Relaxed structures: Au3CuSn4

A uniaxial stress strained Au3CuSn4 along [001]. Positive strain is tensile. Indices refer to the conventional cell of the ordered crystal (P2/m). On the hexagonal axes of the simpler crystal in which Cu and Au aren't told apart, [001] is of the type <10-10>. The atoms and the rest of the lattice relaxed, so that the only stress is the imposed one.

Au3CuSn4 (P2/m), -1.5% uniaxial strain along [001], relaxed in r2SCAN (VASP):
{"group": "P2/m", "cell": {"a": 5.469, "b": 4.363, "c": 7.33, "beta": 90.51}, "sites": [["Au", "1d", 0.5, 0, 0], ["Au", "1f", 0, 0.5, 0.5], ["Au", "1h", 0.5, 0.5, 0.5], ["Cu", "1a", 0, 0, 0], ["Sn", "2m", 0.2469, 0, 0.3294], ["Sn", "2n", 0.2294, 0.5, 0.849]]}

Au3CuSn4 (P2/m), -1.5% uniaxial strain along [001], relaxed in PBEsol (VASP):
{"group": "P2/m", "cell": {"a": 5.419, "b": 4.335, "c": 7.3, "beta": 90.44}, "sites": [["Au", "1d", 0.5, 0, 0], ["Au", "1f", 0, 0.5, 0.5], ["Au", "1h", 0.5, 0.5, 0.5], ["Cu", "1a", 0, 0, 0], ["Sn", "2m", 0.2466, 0, 0.3289], ["Sn", "2n", 0.2312, 0.5, 0.8479]]}

Au3CuSn4 (P2/m), +1.5% uniaxial strain along [001], relaxed in r2SCAN (VASP):
{"group": "P2/m", "cell": {"a": 5.448, "b": 4.276, "c": 7.553, "beta": 90.16}, "sites": [["Au", "1d", 0.5, 0, 0], ["Au", "1f", 0, 0.5, 0.5], ["Au", "1h", 0.5, 0.5, 0.5], ["Cu", "1a", 0, 0, 0], ["Sn", "2m", 0.2464, 0, 0.3213], ["Sn", "2n", 0.2296, 0.5, 0.8411]]}

Au3CuSn4 (P2/m), +1.5% uniaxial strain along [001], relaxed in PBEsol (VASP):
{"group": "P2/m", "cell": {"a": 5.401, "b": 4.242, "c": 7.522, "beta": 90.13}, "sites": [["Au", "1d", 0.5, 0, 0], ["Au", "1f", 0, 0.5, 0.5], ["Au", "1h", 0.5, 0.5, 0.5], ["Cu", "1a", 0, 0, 0], ["Sn", "2m", 0.2466, 0, 0.3208], ["Sn", "2n", 0.2307, 0.5, 0.8401]]}

Au3CuSn4 (P2/m), +3% uniaxial strain along [001], relaxed in r2SCAN (VASP):
{"group": "P2/m", "cell": {"a": 5.442, "b": 4.228, "c": 7.664, "beta": 90.03}, "sites": [["Au", "1d", 0.5, 0, 0], ["Au", "1f", 0, 0.5, 0.5], ["Au", "1h", 0.5, 0.5, 0.5], ["Cu", "1a", 0, 0, 0], ["Sn", "2m", 0.2461, 0, 0.3177], ["Sn", "2n", 0.2293, 0.5, 0.8376]]}

Au3CuSn4 (P2/m), +3% uniaxial strain along [001], relaxed in PBEsol (VASP):
{"group": "P2/m", "cell": {"a": 5.395, "b": 4.195, "c": 7.634, "beta": 90.05}, "sites": [["Au", "1d", 0.5, 0, 0], ["Au", "1f", 0, 0.5, 0.5], ["Au", "1h", 0.5, 0.5, 0.5], ["Cu", "1a", 0, 0, 0], ["Sn", "2m", 0.2466, 0, 0.3174], ["Sn", "2n", 0.2305, 0.5, 0.8367]]}

Au3CuSn4 (P2/m), +3% uniaxial strain along [001], other dimensions held, relaxed in r2SCAN (VASP):
{"group": "P2/m", "cell": {"a": 5.456, "b": 4.323, "c": 7.664, "beta": 90.34}, "sites": [["Au", "1d", 0.5, 0, 0], ["Au", "1f", 0, 0.5, 0.5], ["Au", "1h", 0.5, 0.5, 0.5], ["Cu", "1a", 0, 0, 0], ["Sn", "2m", 0.2473, 0, 0.3209], ["Sn", "2n", 0.23, 0.5, 0.8407]]}

Au3CuSn4 (P2/m), +3% uniaxial strain along [001], other dimensions held, relaxed in PBEsol (VASP):
{"group": "P2/m", "cell": {"a": 5.408, "b": 4.291, "c": 7.634, "beta": 90.3}, "sites": [["Au", "1d", 0.5, 0, 0], ["Au", "1f", 0, 0.5, 0.5], ["Au", "1h", 0.5, 0.5, 0.5], ["Cu", "1a", 0, 0, 0], ["Sn", "2m", 0.2472, 0, 0.3205], ["Sn", "2n", 0.2312, 0.5, 0.8397]]}
